Relaxed structures: NbPd

In NbPd, every Nb atom was replaced by Zr, Hf or W. Each began in the structure of NbPd, and the atoms and the lattice relaxed within its symmetry.

NbPd (P4/nmm), relaxed in rev-vdW-DF2 (VASP):
{"group": "P4/nmm", "origin": 2, "cell": {"a": 3.321, "c": 6.014}, "sites": [["Nb", "2c", 0.25, 0.25, 0.8562], ["Pd", "2c", 0.25, 0.25, 0.3701]]}

NbPd (P4/nmm), relaxed in MS-PBEl (VASP):
{"group": "P4/nmm", "origin": 2, "cell": {"a": 3.306, "c": 6.004}, "sites": [["Nb", "2c", 0.25, 0.25, 0.855], ["Pd", "2c", 0.25, 0.25, 0.369]]}

NbPd (P4/nmm), relaxed in SCAN (VASP):
{"group": "P4/nmm", "origin": 2, "cell": {"a": 3.299, "c": 6.018}, "sites": [["Nb", "2c", 0.25, 0.25, 0.854], ["Pd", "2c", 0.25, 0.25, 0.3674]]}

NbPd (P4/nmm), relaxed in HISS (our DFT code):
{"group": "P4/nmm", "origin": 2, "cell": {"a": 3.281, "c": 6.065}, "sites": [["Nb", "2c", 0.25, 0.25, 0.8547], ["Pd", "2c", 0.25, 0.25, 0.3681]]}

ZrPd (P4/nmm), relaxed in PBEsol (our DFT code):
{"group": "P4/nmm", "origin": 2, "cell": {"a": 3.413, "c": 6.217}, "sites": [["Pd", "2c", 0.25, 0.25, 0.3715], ["Zr", "2c", 0.25, 0.25, 0.8406]]}

ZrPd (P4/nmm), relaxed in rev-vdW-DF2 (VASP):
{"group": "P4/nmm", "origin": 2, "cell": {"a": 3.439, "c": 6.26}, "sites": [["Pd", "2c", 0.25, 0.25, 0.3707], ["Zr", "2c", 0.25, 0.25, 0.8408]]}

ZrPd (P4/nmm), relaxed in MS-PBEl (VASP):
{"group": "P4/nmm", "origin": 2, "cell": {"a": 3.449, "c": 6.268}, "sites": [["Pd", "2c", 0.25, 0.25, 0.3706], ["Zr", "2c", 0.25, 0.25, 0.8385]]}

ZrPd (P4/nmm), relaxed in SCAN (VASP):
{"group": "P4/nmm", "origin": 2, "cell": {"a": 3.453, "c": 6.236}, "sites": [["Pd", "2c", 0.25, 0.25, 0.3671], ["Zr", "2c", 0.25, 0.25, 0.8376]]}

ZrPd (P4/nmm), relaxed in HSE06 (our DFT code):
{"group": "P4/nmm", "origin": 2, "cell": {"a": 3.431, "c": 6.346}, "sites": [["Pd", "2c", 0.25, 0.25, 0.3712], ["Zr", "2c", 0.25, 0.25, 0.8391]]}

HfPd (P4/nmm), relaxed in r2SCAN (our DFT code):
{"group": "P4/nmm", "origin": 2, "cell": {"a": 3.402, "c": 6.279}, "sites": [["Hf", "2c", 0.25, 0.25, 0.8416], ["Pd", "2c", 0.25, 0.25, 0.3702]]}

HfPd (P4/nmm), relaxed in PBEsol (our DFT code):
{"group": "P4/nmm", "origin": 2, "cell": {"a": 3.383, "c": 6.195}, "sites": [["Hf", "2c", 0.25, 0.25, 0.8422], ["Pd", "2c", 0.25, 0.25, 0.3705]]}

HfPd (P4/nmm), relaxed in rev-vdW-DF2 (VASP):
{"group": "P4/nmm", "origin": 2, "cell": {"a": 3.4, "c": 6.227}, "sites": [["Hf", "2c", 0.25, 0.25, 0.8427], ["Pd", "2c", 0.25, 0.25, 0.3692]]}

HfPd (P4/nmm), relaxed in MS-PBEl (VASP):
{"group": "P4/nmm", "origin": 2, "cell": {"a": 3.401, "c": 6.206}, "sites": [["Hf", "2c", 0.25, 0.25, 0.8412], ["Pd", "2c", 0.25, 0.25, 0.3682]]}

HfPd (P4/nmm), relaxed in SCAN (VASP):
{"group": "P4/nmm", "origin": 2, "cell": {"a": 3.392, "c": 6.171}, "sites": [["Hf", "2c", 0.25, 0.25, 0.8411], ["Pd", "2c", 0.25, 0.25, 0.3652]]}

HfPd (P4/nmm), relaxed in HSE06 (our DFT code):
{"group": "P4/nmm", "origin": 2, "cell": {"a": 3.402, "c": 6.338}, "sites": [["Hf", "2c", 0.25, 0.25, 0.8408], ["Pd", "2c", 0.25, 0.25, 0.3714]]}

WPd (P4/nmm), unstable to distortion according to a learned potential, relaxed in PBEsol (our DFT code):
{"group": "P4/nmm", "origin": 2, "cell": {"a": 3.254, "c": 5.721}, "sites": [["Pd", "2c", 0.25, 0.25, 0.3755], ["W", "2c", 0.25, 0.25, 0.8754]]}

WPd (P4/nmm), unstable to distortion according to a learned potential, relaxed in rev-vdW-DF2 (VASP):
{"group": "P4/nmm", "origin": 2, "cell": {"a": 3.265, "c": 5.777}, "sites": [["Pd", "2c", 0.25, 0.25, 0.3749], ["W", "2c", 0.25, 0.25, 0.8794]]}

WPd (P4/nmm), unstable to distortion according to a learned potential, relaxed in MS-PBEl (VASP):
{"group": "P4/nmm", "origin": 2, "cell": {"a": 3.262, "c": 5.727}, "sites": [["Pd", "2c", 0.25, 0.25, 0.3749], ["W", "2c", 0.25, 0.25, 0.8737]]}

WPd (P4/nmm), unstable to distortion according to a learned potential, relaxed in SCAN (VASP):
{"group": "P4/nmm", "origin": 2, "cell": {"a": 3.245, "c": 5.768}, "sites": [["Pd", "2c", 0.25, 0.25, 0.3736], ["W", "2c", 0.25, 0.25, 0.8788]]}

WPd (P4/nmm), unstable to distortion according to a learned potential, relaxed in HISS (our DFT code):
{"group": "P4/nmm", "origin": 2, "cell": {"a": 3.23, "c": 5.866}, "sites": [["Pd", "2c", 0.25, 0.25, 0.3727], ["W", "2c", 0.25, 0.25, 0.8807]]}

WPd (P4/nmm), unstable to distortion according to a learned potential, relaxed in HSE06 (our DFT code):
{"group": "P4/nmm", "origin": 2, "cell": {"a": 3.247, "c": 5.835}, "sites": [["Pd", "2c", 0.25, 0.25, 0.3735], ["W", "2c", 0.25, 0.25, 0.8805]]}

ZrPd (P4/nmm), held on the lattice of NbPd, relaxed in r2SCAN (our DFT code):
{"group": "P4/nmm", "origin": 2, "cell": {"a": 3.311, "c": 6.038}, "sites": [["Pd", "2c", 0.25, 0.25, 0.3741], ["Zr", "2c", 0.25, 0.25, 0.845]]}

ZrPd (P4/nmm), held on the lattice of NbPd, relaxed in PBEsol (our DFT code):
{"group": "P4/nmm", "origin": 2, "cell": {"a": 3.295, "c": 5.96}, "sites": [["Pd", "2c", 0.25, 0.25, 0.3736], ["Zr", "2c", 0.25, 0.25, 0.8463]]}

ZrPd (P4/nmm), held on the lattice of NbPd, relaxed in rev-vdW-DF2 (VASP):
{"group": "P4/nmm", "origin": 2, "cell": {"a": 3.321, "c": 6.014}, "sites": [["Pd", "2c", 0.25, 0.25, 0.3733], ["Zr", "2c", 0.25, 0.25, 0.846]]}

ZrPd (P4/nmm), held on the lattice of NbPd, relaxed in MS-PBEl (VASP):
{"group": "P4/nmm", "origin": 2, "cell": {"a": 3.306, "c": 6.003}, "sites": [["Pd", "2c", 0.25, 0.25, 0.3736], ["Zr", "2c", 0.25, 0.25, 0.8453]]}

ZrPd (P4/nmm), held on the lattice of NbPd, relaxed in SCAN (VASP):
{"group": "P4/nmm", "origin": 2, "cell": {"a": 3.299, "c": 6.018}, "sites": [["Pd", "2c", 0.25, 0.25, 0.3719], ["Zr", "2c", 0.25, 0.25, 0.8446]]}

ZrPd (P4/nmm), held on the lattice of NbPd, relaxed in HSE06 (our DFT code):
{"group": "P4/nmm", "origin": 2, "cell": {"a": 3.297, "c": 6.031}, "sites": [["Pd", "2c", 0.25, 0.25, 0.374], ["Zr", "2c", 0.25, 0.25, 0.8438]]}
